Computed properties of CsLuSTe (R3m)

This crystal was built from CsLaSTe (R3m) by replacing La by Lu.

Method
Our DFT code relaxed the cell in r2SCAN, with our DFT code's soft PAW datasets, plane waves to 500 eV, Gaussian smearing of 0.02 eV. That geometry also served for the hybrid HSE06 (VASP). A copy was also relaxed with PBEsol (our DFT code) and the machine-learned potential PET-OMat-S.

Computing times, on virtual CPUs of a shared AMD EPYC server
Method | k-points | One run
r2SCAN (our DFT code) | 7×7×7 | 54 s on 1 CPU
PBEsol (our DFT code) | 7×7×7 | 27 s on 1 CPU
rSCAN (GPAW) | 7×7×7 | not given
HSE06 (VASP) | 4×4×4 | not given
r2SCANh (VASP) | 4×4×4 | not given
PET-OMat-S | n/a | under 1 s on 1 CPU
One run is the wall time to compute the 4-atom cell from scratch, at fixed geometry with those k-points, plus any analysis of its bands, orbitals and charges, which differs between methods.

Spin-orbit coupling is left out of the properties listed below, though the crystal holds Te. The formation energy's elemental references include the S8 molecule.

Structure
The crystal is trigonal (R3m). Its primitive cell in POSCAR format:
CsLuSTe
1.0
4.2109 0 0
-2.1054 -3.6467 0
0 2.4312 -8.5097
S Te Cs Lu
1 1 1 1
Direct
0.769 0.538 0.307
0.2241 0.4481 0.6722
0.0018 0.0035 0.0053
0.4876 0.9751 0.4627

Properties
Band gap (eV): r2SCAN gives 1.45, HSE06 gives 1.85, PBEsol gives 0.90
Formation energy (eV/atom): r2SCAN gives −1.801, PBEsol gives −1.553, PET-OMat-S gives −1.544
Volume per atom (Å³): r2SCAN gives 32.67, PBEsol gives 31.25, PET-OMat-S gives 33.09
Mean static permittivity: r2SCAN gives 12.4, PBEsol gives 14.1
Bulk modulus (GPa): PBEsol gives 38, PET-OMat-S gives 34
Harmonic-mean electron mass (m_e): r2SCAN gives 0.449, PBEsol gives 0.416
Harmonic-mean hole mass (m_e): r2SCAN gives 0.40, PBEsol gives 0.34
Mean electronic permittivity: r2SCAN gives 5.53, PBEsol gives 6.61

In r2SCAN the gap is indirect; the valence edge is mainly Te p.

Stability
At 0 K, r2SCAN finds no imaginary vibration at the zone centre.